Relaxed structures: Mo2P3As

One point defect at a time was put into Mo2P3As: As-on-P antisite (next to 1 As and 4 Mo); As vacancy. The perfect cell has 36 atoms. Its lattice was held, and the atoms relaxed.

Mo2P3As (Cm), relaxed in r2SCAN:
{"group": "Cm", "cell": {"a": 11.361, "b": 3.182, "c": 5.079, "beta": 90.8}, "sites": [["As", "2a", 0.388, 0, 0.3076], ["Mo", "2a", 0, 0, 0.9994], ["Mo", "2a", 0.1818, 0, 0.5088], ["P", "2a", 0.0252, 0.5, 0.6339], ["P", "2a", 0.1588, 0.5, 0.1263], ["P", "2a", 0.289, 0.5, 0.8117]]}

Mo2P3As (Cm), relaxed in PBEsol:
{"group": "Cm", "cell": {"a": 11.297, "b": 3.145, "c": 5.034, "beta": 90.9}, "sites": [["As", "2a", 0.3854, 0, 0.3058], ["Mo", "2a", 0.0001, 0, 0.0005], ["Mo", "2a", 0.1815, 0, 0.51], ["P", "2a", 0.0244, 0.5, 0.6339], ["P", "2a", 0.1596, 0.5, 0.1267], ["P", "2a", 0.2916, 0.5, 0.8108]]}

A neutral As-on-P antisite (next to 1 As and 4 Mo) in Mo2P3As (Cm), 36-atom cell, relaxed in r2SCAN:
36
Lattice="5.6087 -4.7725 5.0801 -5.6087 -4.7725 -5.0801 5.7528 -4.7725 -5.077" pbc="T T T"
Mo 2.167 -9.545 -7.573
P 0.386 -7.957 -6.93
P 3.367 -11.137 -6.028
P 3.367 -7.953 -6.028
P -2.308 -6.368 -6.037
Mo 0.074 -9.545 -5.072
Mo 0.074 -6.367 -5.086
Mo 5.748 -11.155 -5.049
Mo 5.748 -7.935 -5.049
P 1.871 -7.961 -4.434
P 1.877 -4.772 -4.441
As -1.301 -4.772 -3.617
As 4.463 -12.734 -3.507
As 4.458 -9.545 -3.507
As -1.216 -7.954 -3.508
As 4.463 -6.356 -3.507
Mo 7.786 -11.139 -2.489
Mo 2.106 -9.545 -2.488
Mo 7.786 -7.951 -2.489
Mo 2.123 -6.382 -2.505
Mo 2.123 -3.163 -2.505
P 6.001 -9.545 -1.861
P 0.321 -7.955 -1.851
As 0.257 -4.772 -1.894
P 5.995 -6.361 -1.85
P 8.985 -9.545 -0.957
P 3.301 -7.949 -0.957
P 3.295 -4.772 -0.956
Mo 0.008 -9.545 -0.002
Mo 5.683 -7.95 -0.006
P 1.794 -7.949 0.642
P 7.48 -6.356 0.646
P 1.792 -4.772 0.644
P 1.794 -1.596 0.642
As 4.392 -6.364 1.572
P 5.93 -6.362 3.229

A neutral As-on-P antisite (next to 1 As and 4 Mo) in Mo2P3As (Cm), 36-atom cell, relaxed in PBEsol:
36
Lattice="5.5727 -4.718 5.0299 -5.5727 -4.718 -5.0299 5.7244 -4.718 -5.0363" pbc="T T T"
Mo 2.158 -9.436 -7.498
P 0.381 -7.865 -6.868
P 3.382 -11.01 -5.98
P 3.382 -7.863 -5.98
P -2.26 -6.297 -5.985
Mo 5.721 -11.026 -5.004
Mo 0.079 -9.436 -5.022
Mo 5.721 -7.846 -5.004
Mo 0.08 -6.295 -5.035
Mo -5.563 -4.718 -5.026
P 1.874 -7.87 -4.393
P 1.881 -4.718 -4.4
As -1.326 -4.718 -3.603
As 4.412 -12.589 -3.488
As 4.407 -9.436 -3.487
As -1.234 -7.863 -3.484
As 4.412 -6.283 -3.488
Mo 7.742 -11.012 -2.466
Mo 2.093 -9.436 -2.46
Mo 7.742 -7.861 -2.466
Mo 2.11 -6.308 -2.477
Mo 2.11 -3.128 -2.477
As 0.241 -4.718 -1.885
P 5.96 -9.436 -1.848
P 0.313 -7.864 -1.834
P 5.954 -6.289 -1.839
P 8.966 -9.436 -0.96
P 3.313 -7.857 -0.956
P 3.307 -4.718 -0.953
Mo 5.653 -7.859 -0.005
P 1.793 -7.857 0.638
P 7.447 -6.284 0.637
P 1.791 -4.718 0.639
P 1.793 -1.579 0.638
As 4.338 -6.291 1.546
P 5.886 -6.291 3.196

A neutral As vacancy in Mo2P3As (Cm), 36-atom cell, relaxed in r2SCAN:
35
Lattice="5.6087 -4.7725 5.0801 -5.6087 -4.7725 -5.0801 5.7528 -4.7725 -5.077" pbc="T T T"
Mo 2.131 -9.545 -7.507
P 0.374 -7.957 -6.892
P 3.373 -11.122 -6.048
P 3.373 -7.968 -6.048
P -2.3 -6.318 -5.99
Mo 5.751 -4.772 -5.071
Mo 0.113 -6.385 -5.048
P 1.883 -7.955 -4.423
P 1.891 -4.772 -4.437
As 4.486 -12.702 -3.508
As 4.479 -9.545 -3.52
As -1.232 -7.909 -3.514
As 4.486 -6.388 -3.508
Mo 7.78 -11.144 -2.495
Mo 2.107 -9.545 -2.487
Mo 7.78 -7.946 -2.495
Mo 2.103 -6.371 -2.496
Mo 2.103 -3.174 -2.496
P 0.211 -4.772 -2.169
P 0.32 -7.951 -1.86
P 5.975 -9.545 -1.81
P 5.983 -6.36 -1.812
P 8.986 -9.545 -0.966
P 3.295 -4.772 -0.957
P 3.309 -8 -0.91
Mo 5.722 -7.933 0.032
Mo 0.002 -6.351 -0.044
Mo 5.681 -4.772 0.022
Mo 0.002 -3.194 -0.044
P 1.783 -4.772 0.616
P 1.775 -7.952 0.659
P 7.492 -6.363 0.657
P 1.775 -1.593 0.659
As 4.377 -6.408 1.566
P 5.929 -6.367 3.22

A neutral As vacancy in Mo2P3As (Cm), 36-atom cell, relaxed in PBEsol:
35
Lattice="5.5727 -4.718 5.0299 -5.5727 -4.718 -5.0299 5.7244 -4.718 -5.0363" pbc="T T T"
Mo 2.125 -9.436 -7.442
P 0.369 -7.866 -6.83
P 3.387 -10.992 -6.006
P 3.387 -7.88 -6.006
P -2.252 -6.245 -5.94
Mo 0.079 -9.436 -5.007
Mo 0.115 -6.304 -4.99
Mo 5.723 -4.718 -5.028
P 1.887 -7.86 -4.383
P 1.896 -4.718 -4.392
As 4.434 -12.555 -3.49
As 4.429 -9.436 -3.501
As -1.252 -7.819 -3.492
As 4.434 -6.318 -3.49
Mo 7.73 -11.014 -2.471
Mo 2.095 -9.436 -2.463
Mo 7.73 -7.859 -2.471
Mo 2.092 -6.296 -2.465
Mo 2.092 -3.14 -2.465
P 0.183 -4.718 -2.156
P 5.933 -9.436 -1.795
P 0.312 -7.862 -1.846
P 5.942 -6.288 -1.8
P 8.963 -9.436 -0.967
P 3.311 -4.718 -0.954
P 3.321 -7.909 -0.911
Mo 5.687 -7.85 0.04
Mo 0.002 -6.276 -0.043
Mo 0.002 -3.16 -0.043
P 7.46 -6.294 0.647
P 1.782 -4.718 0.612
P 1.772 -7.862 0.653
P 1.772 -1.574 0.653
As 4.32 -6.335 1.538
P 5.885 -6.292 3.184
